Relaxed structures: Sr2HgGe

One point defect at a time was put into Sr2HgGe: Sr vacancy; Ar interstitial. The perfect cell has 32 atoms. Its lattice was held, and the atoms relaxed.

Sr2HgGe (Fm-3m), relaxed in r2SCAN+D3(BJ)-ATM:
{"group": "Fm-3m", "cell": {"a": 7.758}, "sites": [["Ge", "4b", 0, 0, 0.5], ["Hg", "4a", 0, 0, 0], ["Sr", "8c", 0.25, 0.25, 0.25]]}

A neutral Sr vacancy in Sr2HgGe (Fm-3m), 32-atom cell, relaxed in r2SCAN:
{"group": "F-43m", "cell": {"a": 15.608}, "sites": [["Ge", "16e", 0.1215, 0.1215, 0.8785], ["Ge", "16e", 0.1246, 0.1246, 0.3754], ["Hg", "16e", 0.0815, 0.0815, 0.0815], ["Hg", "16e", 0.1275, 0.1275, 0.6275], ["Sr", "4b", 0, 0, 0.5], ["Sr", "4c", 0.25, 0.25, 0.25], ["Sr", "4d", 0.25, 0.25, 0.75], ["Sr", "24f", 0, 0, 0.2535], ["Sr", "24g", 0.0074, 0.25, 0.25]]}

A neutral Sr vacancy in Sr2HgGe (Fm-3m), 32-atom cell, relaxed in PBEsol:
{"group": "F-43m", "cell": {"a": 15.416}, "sites": [["Ge", "16e", 0.1197, 0.1197, 0.8803], ["Ge", "16e", 0.1241, 0.1241, 0.3759], ["Hg", "16e", 0.0797, 0.0797, 0.0797], ["Hg", "16e", 0.1271, 0.1271, 0.6271], ["Sr", "4b", 0, 0, 0.5], ["Sr", "4c", 0.25, 0.25, 0.25], ["Sr", "4d", 0.25, 0.25, 0.75], ["Sr", "24f", 0, 0, 0.2544], ["Sr", "24g", 0.0072, 0.25, 0.25]]}

A neutral Sr vacancy in Sr2HgGe (Fm-3m), 32-atom cell, relaxed in r2SCAN+D3(BJ)-ATM:
{"group": "F-43m", "cell": {"a": 15.516}, "sites": [["Ge", "16e", 0.1211, 0.1211, 0.8789], ["Ge", "16e", 0.124, 0.124, 0.376], ["Hg", "16e", 0.0854, 0.0854, 0.0854], ["Hg", "16e", 0.1269, 0.1269, 0.6269], ["Sr", "4b", 0, 0, 0.5], ["Sr", "4c", 0.25, 0.25, 0.25], ["Sr", "4d", 0.25, 0.25, 0.75], ["Sr", "24f", 0, 0, 0.2537], ["Sr", "24g", 0.0076, 0.25, 0.25]]}

A neutral Ar interstitial in Sr2HgGe (Fm-3m), 32-atom cell, relaxed in r2SCAN:
33
Lattice="0 7.8041 7.8041 7.8041 0 7.8041 7.8041 7.8041 0" pbc="T T T"
Hg 0.028 0.037 0.013
Hg 3.888 3.934 0.09
Sr 1.954 1.849 1.823
Sr 5.955 5.929 1.901
Hg 3.897 0.11 3.902
Ge 4.741 3.921 3.902
Hg 7.703 3.926 3.902
Ar 1.862 3.974 3.902
Hg 3.881 7.736 3.902
Ge 7.857 7.906 3.902
Sr 9.765 5.822 5.787
Sr 5.959 1.925 5.905
Sr 5.955 5.929 5.903
Sr 5.773 9.688 5.948
Sr 1.949 6.035 6.008
Sr 9.758 9.653 5.982
Hg 3.888 3.934 7.714
Ge 7.863 11.733 7.734
Ge 3.887 7.833 7.813
Hg 7.832 7.841 7.791
Ge 11.691 7.833 7.795
Ge 7.863 3.929 7.875
Sr 9.753 6.035 9.601
Sr 5.788 5.966 9.669
Sr 5.959 9.729 9.703
Sr 13.577 9.688 9.66
Sr 9.764 9.849 9.814
Sr 9.765 13.626 9.821
Ge 7.866 7.767 11.706
Ge 11.679 11.733 11.706
Hg 14.619 11.706 11.706
Sr 9.764 9.849 13.599
Sr 13.592 13.77 13.744

A neutral Ar interstitial in Sr2HgGe (Fm-3m), 32-atom cell, relaxed in PBEsol:
33
Lattice="0 7.708 7.708 7.708 0 7.708 7.708 7.708 0" pbc="T T T"
Hg 0.026 0.043 0.019
Hg 3.828 3.887 0.087
Sr 1.933 1.829 1.806
Sr 5.879 5.858 1.874
Hg 3.844 0.102 3.854
Ar 1.865 3.934 3.854
Ge 4.672 3.872 3.854
Hg 7.614 3.874 3.854
Hg 3.821 7.638 3.854
Ge 7.759 7.818 3.854
Sr 9.646 5.756 5.721
Sr 5.882 1.897 5.837
Sr 5.879 5.858 5.834
Sr 1.92 5.962 5.937
Sr 9.641 9.537 5.902
Sr 5.691 9.569 5.874
Hg 3.828 3.887 7.621
Ge 7.767 11.583 7.633
Ge 3.843 7.735 7.719
Ge 11.551 7.735 7.697
Hg 7.734 7.751 7.689
Ge 7.767 3.875 7.783
Sr 5.716 5.891 9.549
Sr 9.628 5.962 9.479
Sr 13.399 9.569 9.542
Sr 5.882 9.605 9.579
Sr 9.646 9.721 9.687
Sr 9.646 13.464 9.695
Ge 7.769 7.669 11.562
Ge 11.552 11.59 11.562
Hg 14.47 11.557 11.562
Sr 9.646 9.721 13.437
Sr 13.424 13.6 13.575

A neutral Ar interstitial in Sr2HgGe (Fm-3m), 32-atom cell, relaxed in r2SCAN+D3(BJ)-ATM:
33
Lattice="0 7.7581 7.7581 7.7581 0 7.7581 7.7581 7.7581 0" pbc="T T T"
Hg 0.042 0.036 0.013
Hg 3.869 3.911 0.086
Sr 1.948 1.844 1.817
Sr 5.92 5.896 1.888
Hg 3.878 0.109 3.879
Ar 1.842 3.947 3.879
Ge 4.697 3.898 3.879
Hg 7.655 3.903 3.879
Hg 3.863 7.695 3.879
Ge 7.808 7.861 3.879
Sr 9.707 5.787 5.753
Sr 5.924 1.912 5.872
Sr 5.92 5.896 5.87
Sr 5.74 9.628 5.917
Sr 9.706 9.602 5.941
Sr 1.942 5.992 5.965
Hg 3.869 3.911 7.672
Hg 7.8 7.794 7.746
Ge 11.613 7.787 7.75
Ge 7.813 11.664 7.687
Ge 7.813 3.906 7.829
Ge 3.854 7.787 7.767
Sr 5.755 5.936 9.608
Sr 9.7 5.992 9.551
Sr 13.499 9.628 9.6
Sr 5.924 9.67 9.644
Sr 9.706 9.791 9.757
Sr 9.707 13.545 9.764
Ge 7.816 7.72 11.637
Hg 14.527 11.639 11.637
Ge 11.609 11.663 11.637
Sr 9.706 9.791 13.518
Sr 13.513 13.694 13.666
